Relaxed structures: NiWO4

In NiWO4, one W atom in 4 was replaced by Na or Sb. All runs used one cell of 24 atoms, in which the atoms and the lattice relaxed.

NiWO4 (P2/c), spin-polarized, not the ground state, relaxed in CAM-B3LYP:
{"group": "P2/c", "cell": {"a": 4.611, "b": 5.686, "c": 4.915, "beta": 90.02}, "sites": [["Ni", "2e", 0, 0.1596, 0.25], ["O", "4g", 0.2432, 0.1246, 0.9015], ["O", "4g", 0.2829, 0.3913, 0.4331], ["W", "2f", 0.5, 0.3197, 0.75]]}

Na substituting for W in NiWO4 (P2/c), 1 in 4, spin-polarized, not the ground state, relaxed in r2SCAN:
24
Lattice="4.3204 0 -4.9827 -4.5824 0 -5.2225 -4.4514 5.4431 -0.1199" pbc="T T T"
O -3.489 3.333 -9.612
W -2.438 1.905 -9.136
Ni -4.681 4.684 -9.049
O -1.324 0.577 -8.155
O -1.401 3.348 -8.051
O -3.396 2.049 -7.299
O -3.612 4.765 -7.176
W -2.389 3.592 -6.438
Ni -0.243 0.746 -6.337
O -1.167 4.765 -5.7
O -5.639 1.948 -5.564
O -1.383 2.049 -5.577
O -5.438 4.895 -5.478
O -3.378 3.348 -4.826
O -3.455 0.577 -4.722
O 0.979 0.691 -4.623
Ni -4.55 4.79 -3.947
W -2.341 1.905 -3.741
O -1.29 3.333 -3.265
O -1.176 0.691 -3.031
O -3.661 4.895 -2.415
O -3.461 1.948 -2.329
Ni 0.046 0.746 -1.316
Na -2.258 3.737 -1.336

Na substituting for W in NiWO4 (P2/c), 1 in 4, spin-polarized, not the ground state, relaxed in PBEsol:
24
Lattice="4.3101 0 -4.9779 -4.5574 0 -5.2052 -4.4337 5.4351 -0.1136" pbc="T T T"
O -3.472 3.333 -9.584
W -2.413 1.908 -9.101
Ni -4.65 4.678 -9.024
O -1.304 0.57 -8.126
O -1.375 3.346 -8.034
O -3.376 2.045 -7.279
O -3.593 4.762 -7.169
W -2.371 3.58 -6.421
Ni -0.231 0.743 -6.326
O -1.15 4.762 -5.673
O -1.367 2.045 -5.564
O -5.598 1.935 -5.537
O -5.416 4.898 -5.461
O -3.368 3.346 -4.808
O -3.439 0.57 -4.717
O 0.98 0.685 -4.621
Ni -4.526 4.789 -3.932
W -2.33 1.908 -3.742
O -1.27 3.333 -3.258
O -1.166 0.685 -3.016
O -3.637 4.898 -2.403
O -3.455 1.935 -2.327
Ni 0.045 0.743 -1.311
Na -2.248 3.727 -1.33

Na substituting for W in NiWO4 (P2/c), 1 in 4, spin-polarized, not the ground state, relaxed in HSE06:
24
Lattice="4.3111 0 -4.9902 -4.6087 0 -5.2616 -4.4599 5.4172 -0.1357" pbc="T T T"
O -3.514 3.319 -9.642
W -2.468 1.894 -9.184
Ni -4.72 4.664 -9.106
O -1.351 0.576 -8.216
O -1.446 3.323 -8.086
O -3.425 2.031 -7.334
O -3.643 4.74 -7.18
W -2.416 3.563 -6.475
Ni -0.245 0.749 -6.363
O -1.189 4.74 -5.77
O -5.677 1.943 -5.603
O -1.407 2.031 -5.617
O -5.443 4.868 -5.509
O -3.386 3.323 -4.864
O -3.481 0.576 -4.735
O 0.975 0.691 -4.62
Ni -4.572 4.77 -3.98
W -2.364 1.894 -3.767
O -1.318 3.319 -3.309
O -1.198 0.691 -3.068
O -3.7 4.868 -2.451
O -3.466 1.943 -2.357
Ni 0.022 0.749 -1.326
Na -2.267 3.741 -1.349

Na substituting for W in NiWO4 (P2/c), 1 in 4, spin-polarized, not the ground state, relaxed in CAM-B3LYP:
24
Lattice="4.3163 0 -4.9908 -4.607 0 -5.256 -4.4616 5.4107 -0.1326" pbc="T T T"
O -3.509 3.317 -9.639
W -2.462 1.896 -9.189
Ni -4.716 4.663 -9.099
O -1.338 0.574 -8.216
O -1.446 3.319 -8.083
O -3.423 2.022 -7.327
O -3.641 4.737 -7.167
W -2.413 3.561 -6.471
Ni -0.244 0.75 -6.359
O -1.184 4.737 -5.774
O -5.681 1.94 -5.606
O -1.402 2.022 -5.614
O -5.433 4.854 -5.497
O -3.379 3.319 -4.858
O -3.487 0.574 -4.725
O 0.977 0.686 -4.613
Ni -4.571 4.762 -3.975
W -2.363 1.896 -3.752
O -1.316 3.317 -3.302
O -1.195 0.686 -3.072
O -3.709 4.854 -2.454
O -3.46 1.94 -2.344
Ni 0.026 0.75 -1.326
Na -2.267 3.753 -1.347

Sb substituting for W in NiWO4 (P2/c), 1 in 4, spin-polarized, not the ground state, relaxed in r2SCAN:
24
Lattice="4.5673 0 -4.9374 -4.5461 0 -4.9208 -4.5567 5.6295 0.0083" pbc="T T T"
W -2.298 1.801 -8.599
Ni -4.538 4.754 -8.618
O -1.081 0.694 -7.852
O -1.239 3.443 -7.711
O -3.277 2.206 -7.04
O -3.438 4.966 -6.93
Ni -0.002 0.85 -6.171
W -2.265 3.849 -6.157
O -1.092 4.966 -5.385
O -1.253 2.206 -5.274
O -5.57 5.001 -5.296
O -5.812 2.185 -5.24
O -3.291 3.443 -4.603
O -3.449 0.694 -4.462
O 1.092 0.663 -4.466
O 1.266 3.425 -4.52
W -2.232 1.801 -3.715
Ni -4.549 4.737 -3.688
O -1.076 0.663 -2.928
O -1.25 3.425 -2.874
O -3.285 2.185 -2.137
O -3.527 5.001 -2.081
Ni 0.018 0.85 -1.222
Sb -2.276 3.747 -1.228

Sb substituting for W in NiWO4 (P2/c), 1 in 4, spin-polarized, not the ground state, relaxed in PBEsol:
24
Lattice="4.5099 0 -4.9274 -4.5129 0 -4.933 -4.5114 5.588 -0.0028" pbc="T T T"
W -2.295 1.792 -8.603
Ni -4.514 4.739 -8.631
O -1.07 0.672 -7.848
O -1.236 3.411 -7.726
O -3.28 2.18 -7.031
O -3.439 4.932 -6.947
Ni -0.008 0.83 -6.178
W -2.258 3.803 -6.164
O -1.077 4.932 -5.381
O -5.752 2.158 -5.262
O -1.235 2.18 -5.297
O -5.532 5.005 -5.298
O -3.279 3.411 -4.602
O -3.445 0.672 -4.48
O 1.063 0.651 -4.48
O 1.229 3.402 -4.494
W -2.221 1.792 -3.725
Ni -4.513 4.713 -3.7
O -1.065 0.651 -2.915
O -1.231 3.402 -2.902
O -3.273 2.158 -2.139
O -3.493 5.005 -2.102
Ni 0.006 0.83 -1.218
Sb -2.256 3.737 -1.234

Sb substituting for W in NiWO4 (P2/c), 1 in 4, spin-polarized, not the ground state, relaxed in HSE06:
24
Lattice="4.6098 0 -4.9439 -4.5451 0 -4.8873 -4.5774 5.6569 0.0283" pbc="T T T"
W -2.267 1.816 -8.568
Ni -4.521 4.761 -8.574
O -1.064 0.715 -7.831
O -1.213 3.474 -7.685
O -3.238 2.235 -7.021
O -3.412 4.982 -6.883
Ni 0.024 0.867 -6.14
W -2.248 3.869 -6.13
O -1.085 4.982 -5.378
O -5.837 2.196 -5.187
O -1.259 2.235 -5.24
O -5.563 4.982 -5.237
O -3.283 3.474 -4.575
O 1.295 3.438 -4.533
O -3.432 0.715 -4.43
O 1.118 0.669 -4.427
W -2.23 1.816 -3.693
Ni -4.553 4.759 -3.658
O -1.07 0.669 -2.946
O -1.247 3.438 -2.84
O -3.269 2.196 -2.13
O -3.544 4.982 -2.08
Ni 0.025 0.867 -1.234
Sb -2.281 3.747 -1.215

Sb substituting for W in NiWO4 (P2/c), 1 in 4, spin-polarized, not the ground state, relaxed in CAM-B3LYP:
24
Lattice="4.6051 0 -4.9503 -4.5393 0 -4.8927 -4.5722 5.666 0.0288" pbc="T T T"
W -2.258 1.816 -8.58
Ni -4.515 4.761 -8.584
O -1.063 0.718 -7.84
O -1.208 3.488 -7.698
O -3.228 2.239 -7.033
O -3.404 4.99 -6.888
Ni 0.023 0.87 -6.14
W -2.245 3.878 -6.137
O -1.086 4.99 -5.387
O -5.834 2.198 -5.194
O -1.262 2.239 -5.242
O -5.552 4.982 -5.233
O -3.282 3.488 -4.577
O 1.296 3.446 -4.547
O -3.427 0.718 -4.435
O 1.119 0.668 -4.426
W -2.232 1.816 -3.695
Ni -4.548 4.765 -3.662
O -1.069 0.668 -2.957
O -1.247 3.446 -2.835
O -3.261 2.198 -2.13
O -3.543 4.982 -2.092
Ni 0.026 0.87 -1.242
Sb -2.278 3.758 -1.216
